Relaxed structures: ZrWCS

One point defect at a time was put into ZrWCS: S vacancy (next to 6 W); O interstitial. The perfect cell has 32 atoms. Its lattice was held, and the atoms relaxed.

ZrWCS (P-6m2), relaxed in PBEsol (Quantum ESPRESSO):
{"group": "P-6m2", "cell": {"a": 3.299, "c": 11.655}, "sites": [["C", "2g", 0, 0, 0.2347], ["S", "1d", "1/3", "2/3", 0.5], ["S", "1e", "2/3", "1/3", 0], ["W", "2h", "1/3", "2/3", 0.152], ["Zr", "2i", "2/3", "1/3", 0.3435]]}

A neutral S vacancy (next to 6 W) in ZrWCS (P-6m2), 32-atom cell, relaxed in PBEsol (Quantum ESPRESSO):
{"group": "P-6m2", "cell": {"a": 6.598, "c": 11.655}, "sites": [["C", "2i", "2/3", "1/3", 0.2377], ["C", "6n", 0.1636, 0.3272, 0.2285], ["S", "1d", "1/3", "2/3", 0.5], ["S", "3j", 0.0019, 0.501, 0], ["S", "3k", 0.3321, 0.166, 0.5], ["W", "2h", "1/3", "2/3", 0.1541], ["W", "6n", 0.3459, 0.1729, 0.1469], ["Zr", "2g", 0, 0, 0.3393], ["Zr", "6n", 0.003, 0.5015, 0.3435]]}

A neutral O interstitial in ZrWCS (P-6m2), 32-atom cell, relaxed in PBEsol (Quantum ESPRESSO):
{"group": "P3m1", "cell": {"a": 6.598, "c": 11.655}, "sites": [["C", "1c", "2/3", "1/3", 0.1867], ["C", "1c", "2/3", "1/3", 0.7536], ["C", "3d", 0.1657, 0.3315, 0.7744], ["C", "3d", 0.1674, 0.3348, 0.2383], ["O", "1c", "2/3", "1/3", 0.388], ["S", "1a", 0, 0, 0.9913], ["S", "1b", "1/3", "2/3", 0.496], ["S", "3d", 0.0063, 0.5031, 0.0003], ["S", "3d", 0.3131, 0.1565, 0.5143], ["W", "1b", "1/3", "2/3", 0.1511], ["W", "1b", "1/3", "2/3", 0.8506], ["W", "3d", 0.3097, 0.1548, 0.1454], ["W", "3d", 0.3564, 0.1782, 0.8554], ["Zr", "1a", 0, 0, 0.3478], ["Zr", "1a", 0, 0, 0.6703], ["Zr", "3d", 0.0003, 0.5002, 0.342], ["Zr", "3d", 0.0039, 0.502, 0.6588]]}
